Computed properties of MgCd2Zn4Te7 (R3m)

The starting structure is that of ZnTe (F-43m), with 1/7 of the Zn replaced by Mg and 2/7 of the Zn replaced by Cd in one ordered arrangement.

How was it computed?
The geometry is from HSE06 (VASP, 450 eV cutoff) under symmetry constraints. Values from r2SCAN (VASP) and the machine-learned potential PET-OMat-S+D3(BJ) follow a separate relaxation.

Computing times, on virtual CPUs of a shared Intel Xeon server
Method | k-points | One run
HSE06 (VASP) | 3×3×3 | 17 min on 16 CPUs
r2SCAN (VASP) | 7×7×7 | 12 min on 16 CPUs
PET-OMat-S+D3(BJ) | n/a | under 1 s on 1 CPU
One run is the wall time to compute the 14-atom cell from scratch, at fixed geometry with those k-points, plus any analysis of its bands, orbitals and charges, which differs between methods. Semilocal runs correct the energies, forces and stresses of HSE06 (VASP) for a coarse k-mesh, and a single run's time leaves them out.

Spin-orbit coupling is left out of the properties listed below, though the crystal holds Te. The HSE06 k-mesh is coarse, which can put its gap about 0.1 eV off.

What does the calculation predict?
Property | HSE06 | r2SCAN | PET-OMat-S+D3(BJ)
Band gap (eV) | 1.78 | 1.35 | n/a
Formation energy (eV/atom) | −0.648 | −0.615 | −0.420
Volume per atom (Å³) | 31.38 | 31.14 | 30.67
Bulk modulus (GPa) | n/a | n/a | 43

In HSE06 the gap is direct; the valence edge is mainly Te p; the conduction edge is mainly Te s and Zn s. Local-orbital LDA in the program SIESTA disagrees on the band gap, giving 0.76 eV. PBEsol in the program VASP disagrees on the band gap, giving 0.83 eV. LMBJ in the program VASP has no result, as it failed a test of convergence.

What is known of its stability?
At 0 K, PET-OMat-S+D3(BJ) finds no imaginary vibration in a supercell of 56 atoms.

Where are the atoms?
The crystal is trigonal (R3m). Its primitive cell in extended XYZ format, in Å:
14
Lattice="-4.4513 0 0 2.2257 -3.855 0 2.2257 1.285 25.6022" pbc="T T T"
Mg 2.226 -1.285 12.869
Zn 0 -2.57 19.995
Zn 0 0 16.51
Zn 0 -2.57 9.205
Zn -2.226 -1.285 1.796
Cd 2.226 -1.285 23.742
Cd 0 0 5.544
Te 0 -2.57 22.653
Te 0 0 19.17
Te 2.226 -1.285 15.666
Te 0 -2.57 11.869
Te 0 0 8.372
Te -2.226 -1.285 4.454
Te 0 -2.57 0.969